Relaxed structures: RePC

In RePC, every Re atom was replaced by Mn, Mo or Ru. Each began in the structure of RePC, and the atoms and the lattice relaxed within its symmetry.

RePC (Pmm2), unstable to distortion according to a learned potential, relaxed in PBE (Quantum ESPRESSO):
{"group": "Pmm2", "cell": {"a": 2.827, "b": 4.932, "c": 5.51}, "sites": [["C", "2h", 0.5, 0.3494, 0.5833], ["P", "2g", 0, 0.2087, 0.4258], ["Re", "1a", 0, 0, 0.0474], ["Re", "1d", 0.5, 0.5, 0.9342]]}

MnPC (Pmm2), held on the lattice of RePC, spin-polarized, relaxed in PBE (Quantum ESPRESSO):
{"group": "Pmm2", "cell": {"a": 2.827, "b": 4.93, "c": 5.514}, "sites": [["C", "2h", 0.5, 0.3456, 0.5961], ["Mn", "1a", 0, 0, 0.0141], ["Mn", "1d", 0.5, 0.5, 0.9522], ["P", "2g", 0, 0.2178, 0.4207]]}
